Relaxed structures: Sc2Zn3Si

One point defect at a time was put into Sc2Zn3Si: Zn vacancy (site 1 of 2); Zn vacancy (site 2 of 2). The perfect cell has 36 atoms. Its lattice was held, and the atoms relaxed.

A neutral Zn vacancy (site 1 of 2) in Sc2Zn3Si (Fmmm), 36-atom cell, relaxed in r2SCAN:
{"group": "Fmm2", "cell": {"a": 8.446, "b": 19.552, "c": 14.606}, "sites": [["Sc", "8b", 0.25, 0.25, 0.4194], ["Sc", "8c", 0, 0.0821, 0.6673], ["Sc", "8c", 0, 0.0828, 0.1708], ["Sc", "8c", 0, 0.2481, 0.1629], ["Sc", "16e", 0.2494, 0.0821, 0.4147], ["Si", "4a", 0, 0, 0.332], ["Si", "4a", 0, 0, 0.9962], ["Si", "8c", 0, 0.1609, 0.5008], ["Si", "8c", 0, 0.1751, 0.8325], ["Zn", "4a", 0, 0, 0.5001], ["Zn", "8c", 0, 0.1563, 0.9989], ["Zn", "8c", 0, 0.1741, 0.3334], ["Zn", "8d", 0.2422, 0, 0.7524], ["Zn", "8d", 0.2456, 0, 0.0841], ["Zn", "16e", 0.2461, 0.1585, 0.7501], ["Zn", "16e", 0.2485, 0.1714, 0.5834]]}

A neutral Zn vacancy (site 1 of 2) in Sc2Zn3Si (Fmmm), 36-atom cell, relaxed in PBEsol:
{"group": "Fmm2", "cell": {"a": 8.42, "b": 19.175, "c": 14.566}, "sites": [["Sc", "8b", 0.25, 0.25, 0.4189], ["Sc", "8c", 0, 0.0822, 0.6672], ["Sc", "8c", 0, 0.083, 0.1703], ["Sc", "8c", 0, 0.2481, 0.1636], ["Sc", "16e", 0.2497, 0.0822, 0.9149], ["Si", "4a", 0, 0, 0.3318], ["Si", "4a", 0, 0, 0.9958], ["Si", "8c", 0, 0.1613, 0.5008], ["Si", "8c", 0, 0.1746, 0.8326], ["Zn", "4a", 0, 0, 0.5], ["Zn", "8c", 0, 0.1571, 0.9992], ["Zn", "8c", 0, 0.1735, 0.3334], ["Zn", "8d", 0.2412, 0, 0.7527], ["Zn", "8d", 0.246, 0, 0.0842], ["Zn", "16e", 0.2466, 0.1594, 0.7501], ["Zn", "16e", 0.2486, 0.171, 0.5834]]}

A neutral Zn vacancy (site 2 of 2) in Sc2Zn3Si (Fmmm), 36-atom cell, relaxed in r2SCAN:
35
Lattice="0 4.2232 -7.3031 0 4.2232 7.3031 9.776 4.2232 0" pbc="T T T"
Zn 6.331 6.355 -6.109
Zn 0.002 4.215 -4.862
Si 3.259 4.241 -4.863
Si 6.558 8.449 -4.878
Sc 1.652 6.3 -3.662
Sc 4.865 6.3 -3.662
Sc 8.131 6.33 -3.691
Si 0.104 4.21 -2.413
Zn 3.259 4.155 -2.378
Si 6.413 4.21 -2.413
Zn 6.363 8.451 -2.432
Zn 6.667 6.321 -1.222
Zn 9.511 6.347 -1.222
Zn 3.259 6.359 -1.217
Zn 9.626 10.544 -1.222
Zn 6.782 10.571 -1.222
Sc 1.65 4.201 -0.039
Sc 4.867 4.201 -0.039
Sc 8.171 4.226 0.038
Sc 8.122 8.45 0.038
Sc 1.647 8.484 -0.004
Sc 4.87 8.484 -0.004
Zn 3.259 2.117 1.13
Zn 0.186 2.132 1.194
Zn 0.19 6.312 1.207
Zn 3.259 6.348 1.226
Zn 6.327 6.312 1.207
Zn 3.259 4.216 2.443
Zn 6.515 8.438 2.441
Si 9.735 8.449 2.425
Sc 8.163 6.33 3.613
Sc 1.662 6.365 3.713
Sc 4.855 6.365 3.713
Zn 0.154 4.228 4.871
Si 3.259 4.273 4.901

A neutral Zn vacancy (site 2 of 2) in Sc2Zn3Si (Fmmm), 36-atom cell, relaxed in PBEsol:
35
Lattice="0 4.2099 -7.2828 0 4.2099 7.2828 9.5877 4.2099 0" pbc="T T T"
Zn 6.228 6.332 -6.089
Si 3.196 4.227 -4.854
Si 6.422 8.422 -4.864
Zn 0.005 4.202 -4.849
Sc 7.975 6.311 -3.68
Sc 1.618 6.286 -3.646
Sc 4.774 6.286 -3.646
Zn 3.196 4.138 -2.373
Si 0.089 4.198 -2.407
Si 6.303 4.198 -2.407
Zn 6.262 8.423 -2.425
Zn 3.196 6.336 -1.214
Zn 6.52 6.302 -1.216
Zn 9.337 6.327 -1.216
Zn 6.643 10.537 -1.216
Zn 9.459 10.512 -1.216
Sc 1.619 4.188 -0.037
Sc 4.773 4.188 -0.037
Sc 8.016 4.213 0.041
Sc 7.964 8.423 0.041
Sc 1.613 8.459 -0.016
Sc 4.779 8.459 -0.016
Zn 3.196 2.11 1.118
Zn 0.164 2.122 1.194
Zn 0.175 6.296 1.205
Zn 3.196 6.328 1.223
Zn 6.217 6.296 1.205
Zn 3.196 4.201 2.433
Zn 6.386 8.411 2.434
Si 9.557 8.422 2.419
Sc 8.004 6.311 3.602
Sc 1.625 6.335 3.706
Sc 4.767 6.335 3.706
Zn 0.13 4.213 4.858
Si 3.196 4.265 4.888
